Crystal record: NaNbNCl (P-6m2)

The starting structure is that of KNbS2 (P6_3/mmc), with K replaced by Na and S replaced by equal parts of N and Cl in one ordered arrangement.

We optimised the atoms and lattice with plane-wave PBEsol in VASP, keeping the symmetry. For comparison we relaxed it with the machine-learned potential MACE-MPA-0.

Computing times, on virtual CPUs of a shared server
Method | k-points | One run
PBEsol (VASP) | 14×14×3 | 2 min on 1 CPU
r2SCAN (VASP) | 14×14×3 | 3.8 min on 2 CPUs
MACE-MPA-0 | n/a | under 1 s on 1 CPU
One run is the wall time to compute the 8-atom cell from scratch, at fixed geometry with those k-points, plus any analysis of its bands, orbitals and charges, which differs between methods.

A machine-learned potential finds that this structure, once disturbed, distorts and gains at least 234 meV per atom. The density of states is a broadened average over interpolated bands, and can be 20% or more from the value at the Fermi level itself. A review of the runs doubts the density of states from PBEsol (VASP) and r2SCAN (VASP), as the k-mesh, or the interpolation on it, may be too coarse.

The crystal is hexagonal (P-6m2). Its primitive cell in POSCAR format:
NaNbNCl
1.0
3.0949 0 0
-1.5475 2.6803 0
0 0 14.1429
N Na Cl Nb
2 2 2 2
Direct
0 0 0.0867
0 0 0.9133
0.6667 0.3333 0.2017
0.6667 0.3333 0.7983
0.3333 0.6667 0.6322
0.3333 0.6667 0.3678
0.6667 0.3333 0
0.6667 0.3333 0.5

Property | PBEsol | MACE-MPA-0
Formation energy (eV/atom) | −0.688 | −0.654
Volume per atom (Å³) | 14.67 | 14.39
Density of states at E_F (states/eV per atom) | 0.51 | n/a

It has no band gap in PBEsol, and the states at the Fermi level are mainly Nb d.

At 0 K, MACE-MPA-0 finds it unstable, with imaginary vibration at the zone centre (down to 109i cm⁻¹).